Computed properties of LaCu3B (Pm-3m)

LaCu3B was derived from LaRh3B (Pm-3m) by replacing Rh by Cu.

How was it computed?
We optimised the atoms and lattice with plane-wave r2SCAN in our DFT code, keeping the symmetry. For comparison we relaxed it with the hybrid HSE06 (our DFT code), PBEsol (our DFT code) and the machine-learned potential PET-OMAD-S.

Computing times, on virtual CPUs of a shared AMD EPYC server
Method | k-points | One run
r2SCAN (our DFT code) | 8×8×8 | 21 s on 1 CPU
r2SCAN (GPAW) | 8×8×8 | not given
PBEsol (our DFT code) | 8×8×8 | 13 s on 1 CPU
MGGAC (VASP) | 8×8×8 | not given
r2SCAN (our DFT code, second run) | 8×8×8 | 14 s on 1 CPU
HSE06 (our DFT code) | 7×7×7 | 41 s on 2 CPUs
PET-OMAD-S | n/a | under 1 s on 1 CPU
One run is the wall time to compute the 5-atom cell from scratch, at fixed geometry with those k-points, plus any analysis of its bands, orbitals and charges, which differs between methods.

A machine-learned potential finds that this structure, once disturbed, distorts and gains at least 68 meV per atom. HSE06 tends to make a metal's bands too wide and its moments too large, so a GGA is often nearer to measurement. The density of states is a broadened average over interpolated bands, and can be 20% or more from the value at the Fermi level itself.

Where are the atoms?
{"space_group": "Pm-3m (No. 221)", "abc_angstrom": [4.236, 4.236, 4.236], "angles": [90, 90, 90], "sites": [["B", "1b", 0.5, 0.5, 0.5], ["Cu", "3c", 0, 0.5, 0.5], ["La", "1a", 0, 0, 0]]}

What is known of its stability?
At 0 K, PBEsol finds it unstable, with imaginary vibration at the zone centre (down to 122i cm⁻¹).

What does the calculation predict?
Property | r2SCAN | HSE06 | PBEsol | PET-OMAD-S
Formation energy (eV/atom) | 0.010 | −0.004 | 0.012 | 0.082
Volume per atom (Å³) | 15.20 | 15.48 | 14.80 | 15.00
Bulk modulus (GPa) | n/a | 103 | 118 | 107
Density of states at E_F (states/eV per atom) | 0.55 | 0.49 | 0.56 | n/a
Shear modulus (GPa) | n/a | n/a | 33 | 17
Debye temperature from elasticity (K) | n/a | n/a | 285 | 204
Highest phonon at Γ (cm⁻¹) | n/a | 447 | 472 | 445

It has no band gap in r2SCAN. It has none in HSE06 either.